Relaxed structures: RuO2

Films of RuO2 with (001) faces were cut to different thicknesses. Each has the bulk's composition, and bare surfaces. The in-plane lattice was held at the bulk's, and all atoms relaxed.

The (001) surface of RuO2 (Pa-3), 4.8 Å film, relaxed in PBEsol (GPAW):
12
Lattice="4.8119 0 0 0 4.8119 0 0 0 16.8448" pbc="T T F"
O 3.975 1.59 6.55
O 3.243 3.996 6.55
Ru 4.712 0.074 7.27
Ru 2.506 2.48 7.27
O 1.685 0.742 7.872
O 0.721 3.148 7.872
O 4.091 0.742 8.973
O 3.127 3.148 8.973
Ru 2.306 0.074 9.575
Ru 0.1 2.48 9.575
O 1.569 1.59 10.295
O 0.837 3.996 10.295

The (001) surface of RuO2 (Pa-3), 7.2 Å film, relaxed in PBEsol (GPAW):
18
Lattice="4.8119 0 0 0 4.8119 0 0 0 19.2539" pbc="T T F"
O 3.987 1.593 6.564
O 3.23 3.999 6.564
Ru 4.738 0.063 7.256
Ru 2.48 2.469 7.256
O 1.684 0.758 7.912
O 0.722 3.164 7.912
O 4.098 0.708 8.938
O 3.12 3.114 8.938
Ru 2.406 0 9.627
Ru 0 2.406 9.627
O 1.692 1.698 10.316
O 0.714 4.104 10.316
O 4.09 1.648 11.342
O 3.128 4.054 11.342
Ru 2.332 2.343 11.997
Ru 0.074 4.749 11.997
O 1.582 0.813 12.69
O 0.824 3.219 12.69

The (001) surface of RuO2 (Pa-3), 9.6 Å film, relaxed in PBEsol (GPAW):
24
Lattice="4.8119 0 0 0 4.8119 0 0 0 21.663" pbc="T T F"
O 3.983 1.59 6.564
O 3.235 3.996 6.564
Ru 4.735 0.065 7.257
Ru 2.483 2.47 7.257
O 1.679 0.75 7.919
O 0.727 3.156 7.919
O 4.094 0.711 8.941
O 3.123 3.117 8.941
Ru 2.388 0.004 9.615
Ru 0.018 2.41 9.615
O 1.693 1.693 10.348
O 0.713 4.099 10.348
O 4.099 1.693 11.315
O 3.119 4.099 11.315
Ru 4.794 0.004 12.048
Ru 2.424 2.41 12.048
O 1.689 0.711 12.722
O 0.717 3.117 12.722
O 4.085 0.75 13.744
O 3.132 3.156 13.744
Ru 2.329 0.065 14.406
Ru 0.077 2.47 14.406
O 1.577 1.59 15.099
O 0.829 3.996 15.099
